Relaxed structures: LaIrGe

In LaIrGe, every Ir atom was replaced by Ru, Pd or Pt. Each began in the structure of LaIrGe, and the atoms and the lattice relaxed within its symmetry.

LaRuGe (P63/mmc), relaxed in r2SCAN:
{"group": "P6_3/mmc", "cell": {"a": 4.22, "c": 8.705}, "sites": [["Ge", "2d", "1/3", "2/3", 0.75], ["La", "2a", 0, 0, 0], ["Ru", "2c", "1/3", "2/3", 0.25]]}

LaRuGe (P63/mmc), relaxed in PBEsol:
{"group": "P6_3/mmc", "cell": {"a": 4.211, "c": 8.428}, "sites": [["Ge", "2d", "1/3", "2/3", 0.75], ["La", "2a", 0, 0, 0], ["Ru", "2c", "1/3", "2/3", 0.25]]}

LaPdGe (P63/mmc), relaxed in r2SCAN:
{"group": "P6_3/mmc", "cell": {"a": 4.34, "c": 8.516}, "sites": [["Ge", "2d", "1/3", "2/3", 0.75], ["La", "2a", 0, 0, 0], ["Pd", "2c", "1/3", "2/3", 0.25]]}

LaPdGe (P63/mmc), relaxed in PBEsol:
{"group": "P6_3/mmc", "cell": {"a": 4.319, "c": 8.278}, "sites": [["Ge", "2d", "1/3", "2/3", 0.75], ["La", "2a", 0, 0, 0], ["Pd", "2c", "1/3", "2/3", 0.25]]}
